Relaxed structures: Ga3PAs2

In Ga3PAs2, one As atom in 8 (site 1 of 4) was replaced by S or Ge. All runs used one cell of 24 atoms, in which the atoms and the lattice relaxed.

Ga3PAs2 (Cm), relaxed in PBEsol (VASP):
{"group": "Cm", "cell": {"a": 20.523, "b": 3.95, "c": 6.845, "beta": 109.48}, "sites": [["As", "2a", 0.1259, 0, 0.1243], ["As", "2a", 0.2907, 0.5, 0.4584], ["As", "2a", 0.4581, 0.5, 0.2917], ["As", "2a", 0.4583, 0, 0.7915], ["Ga", "2a", 0.0006, 0, 0.0005], ["Ga", "2a", 0.0028, 0.5, 0.5032], ["Ga", "2a", 0.1651, 0.5, 0.3399], ["Ga", "2a", 0.168, 0, 0.8271], ["Ga", "2a", 0.3307, 0.5, 0.1578], ["Ga", "2a", 0.3324, 0, 0.6718], ["P", "2a", 0.1257, 0.5, 0.6277], ["P", "2a", 0.2909, 0, 0.956]]}

Ga3PAs2 (started in Cm), relaxed in r2SCAN (VASP):
24
Lattice="-2.2866 -3.9547 6.462 2.2855 -3.9549 -6.4625 10.2753 1.9788 -0.0042" pbc="T T T"
Ga 2.299 -3.95 -6.452
Ga 1.186 -5.926 -3.212
Ga 4.576 -3.951 -3.184
Ga 1.186 -1.971 -3.211
Ga 7.928 -1.982 -3.211
P 6.832 -3.959 -2.418
P 3.442 -1.975 -2.437
As 10.267 -1.971 -2.425
Ga 3.42 -5.935 -0.07
Ga 3.42 -1.98 -0.069
Ga 6.852 -3.959 -0.042
Ga 0.013 -3.95 0.01
Ga 6.853 -0.004 -0.042
As 5.697 -5.936 0.794
As 2.302 -3.957 0.817
As 9.136 -3.949 0.81
As 5.697 -1.981 0.794
As 2.302 -0.002 0.817
As 9.136 0.006 0.81
Ga 2.29 -3.951 3.279
Ga 5.642 -1.982 3.252
P 4.546 -3.959 4.045
P 1.156 -1.975 4.025
As 7.981 -1.971 4.037

Ga3PAs2 (started in Cm), relaxed in PBE+D3(BJ) (SIESTA):
24
Lattice="-2.3049 -3.9888 6.5148 2.3047 -3.988 -6.5144 10.3607 1.9945 -0.0039" pbc="T T T"
Ga 2.316 -3.988 -6.509
As 4.621 -3.988 -5.681
Ga 4.613 -3.988 -3.196
Ga 1.207 -1.994 -3.239
Ga 7.997 -1.994 -3.236
P 3.474 -1.994 -2.451
P 6.892 -3.988 -2.442
As 10.357 -1.994 -2.449
Ga 3.443 -5.983 -0.065
Ga 6.906 -3.988 -0.051
Ga 3.443 -1.994 -0.065
Ga 6.906 0 -0.051
Ga 0.011 -3.988 0.006
As 5.743 -5.982 0.799
As 2.317 -3.989 0.834
As 9.208 -3.988 0.813
As 5.743 -1.994 0.799
As 9.209 0.001 0.813
Ga 2.309 -3.989 3.318
Ga -1.097 -1.994 3.276
Ga 5.692 -1.994 3.278
P 4.587 -3.989 4.073
P 1.169 -1.995 4.064
As 8.052 -1.994 4.065

S substituting for As (site 1 of 4) in Ga3PAs2 (Cm), 1 in 8, relaxed in PBEsol (VASP):
24
Lattice="-2.2986 -3.9531 6.4569 2.3004 -3.9543 -6.457 10.2812 1.9745 -0.0233" pbc="T T T"
As 4.609 -3.955 -5.634
Ga 4.598 -3.949 -3.175
Ga 7.926 -1.974 -3.207
P 3.468 -5.92 -2.423
P 6.861 -3.958 -2.42
P 3.45 -1.986 -2.435
S 10.287 -1.975 -2.44
Ga 3.43 -5.935 -0.059
Ga 6.836 -3.954 -0.063
Ga 3.413 -1.976 -0.075
Ga 6.837 -0.008 -0.068
Ga 0.001 -3.954 0.019
Ga 0.03 -0.003 0.005
As 5.718 -5.935 0.796
As 2.295 -3.956 0.801
As 9.127 -3.971 0.772
As 5.692 -1.981 0.779
As 9.126 0.009 0.775
Ga -1.082 -5.907 3.235
Ga -1.069 -1.992 3.243
Ga 5.627 -1.981 3.232
Ga 2.267 -3.957 3.272
P 4.548 -3.953 4.03
As 7.969 -1.975 4.011

S substituting for As (site 1 of 4) in Ga3PAs2 (Cm), 1 in 8, relaxed in PBE+D3(BJ) (SIESTA):
24
Lattice="-2.3239 -4.0022 6.5256 2.3215 -3.9935 -6.5211 10.3981 2.0021 -0.0204" pbc="T T T"
As 4.658 -3.993 -5.686
Ga 1.232 -1.977 -3.252
Ga 4.644 -3.992 -3.201
Ga 8.008 -1.992 -3.236
P 3.49 -2.003 -2.461
S 10.4 -1.987 -2.461
P 3.502 -5.983 -2.443
P 6.933 -3.998 -2.441
Ga 3.463 -6 -0.056
Ga 6.912 -3.996 -0.059
Ga 3.449 -1.997 -0.078
Ga 6.914 -0.005 -0.068
Ga -0.001 -3.999 0.023
Ga 0.035 -0.006 0.004
As 5.778 -5.998 0.809
As 2.32 -3.998 0.814
As 9.228 -4.013 0.785
As 5.754 -1.999 0.789
As 9.227 0.016 0.788
Ga 2.297 -4 3.313
Ga -1.081 -2.014 3.283
Ga 5.69 -2.003 3.269
P 4.6 -3.995 4.075
As 8.059 -1.995 4.056

Ge substituting for As (site 1 of 4) in Ga3PAs2 (Cm), 1 in 8, relaxed in PBEsol (VASP):
24
Lattice="-2.2725 -3.9393 6.4281 2.272 -3.9376 -6.4272 10.3247 1.9697 0.0349" pbc="T T T"
As 4.57 -3.936 -5.603
Ga 1.203 -5.879 -3.17
Ga 1.214 -1.999 -3.164
Ga 7.973 -1.97 -3.152
Ga 4.586 -3.945 -3.14
P 6.84 -3.938 -2.393
P 3.464 -1.959 -2.414
Ge 10.271 -1.968 -2.402
Ga 3.435 -5.907 -0.061
Ga 0.043 -3.94 -0.015
Ga 6.877 -3.945 -0.026
Ga 3.441 -1.969 -0.049
Ga 0.01 0 0.002
Ga 6.882 0.008 -0.024
As 5.703 -5.909 0.813
As 2.31 -3.939 0.84
As 9.169 -3.929 0.844
As 5.723 -1.967 0.812
As 9.17 -0.009 0.841
Ga 2.339 -3.931 3.298
Ga 5.685 -1.968 3.267
P 4.583 -3.938 4.041
P 1.173 -1.978 4.006
As 8.04 -1.97 4.03

Ge substituting for As (site 1 of 4) in Ga3PAs2 (Cm), 1 in 8, relaxed in r2SCAN (VASP):
24
Lattice="-2.276 -3.9451 6.4372 2.275 -3.9454 -6.4378 10.3351 1.9739 0.0338" pbc="T T T"
Ga 2.288 -3.939 -6.426
Ga 1.195 -5.887 -3.172
Ga 4.589 -3.955 -3.155
Ga 1.208 -1.999 -3.162
Ga 7.989 -1.975 -3.164
P 6.848 -3.948 -2.406
P 3.468 -1.965 -2.421
Ge 10.281 -1.968 -2.392
Ga 3.439 -5.919 -0.062
Ga 3.451 -1.976 -0.053
Ga 6.886 -3.959 -0.035
Ga 0.038 -3.935 0.003
Ga 6.884 0.005 -0.029
As 5.71 -5.92 0.807
As 2.313 -3.945 0.837
As 9.176 -3.933 0.848
As 5.734 -1.977 0.807
As 2.306 -0.003 0.82
As 9.174 0.004 0.846
Ga 2.338 -3.938 3.295
Ga 5.695 -1.974 3.265
P 4.586 -3.945 4.04
P 1.171 -1.982 4.011
As 8.046 -1.969 4.045

Ge substituting for As (site 1 of 4) in Ga3PAs2 (Cm), 1 in 8, relaxed in PBE+D3(BJ) (SIESTA):
24
Lattice="-2.2961 -3.9791 6.4917 2.2953 -3.9773 -6.4909 10.4279 1.99 0.0341" pbc="T T T"
As 4.617 -3.977 -5.657
Ga 1.218 -5.938 -3.2
Ga 4.632 -3.985 -3.17
Ga 1.228 -2.018 -3.196
Ga 8.05 -1.992 -3.181
P 6.906 -3.979 -2.418
P 3.501 -1.979 -2.438
Ge 10.373 -1.986 -2.428
Ga 3.468 -5.968 -0.061
Ga 3.476 -1.989 -0.051
Ga 0.047 -3.979 -0.014
Ga 6.945 -3.986 -0.029
Ga 0.009 0 -0.001
Ga 6.95 0.009 -0.028
As 5.759 -5.968 0.822
As 9.259 -3.968 0.849
As 5.781 -1.987 0.819
As 9.261 -0.008 0.848
As 2.336 -3.978 0.852
Ga 2.361 -3.971 3.333
Ga 5.738 -1.988 3.3
P 1.187 -1.998 4.047
P 4.627 -3.978 4.079
As 8.118 -1.989 4.066
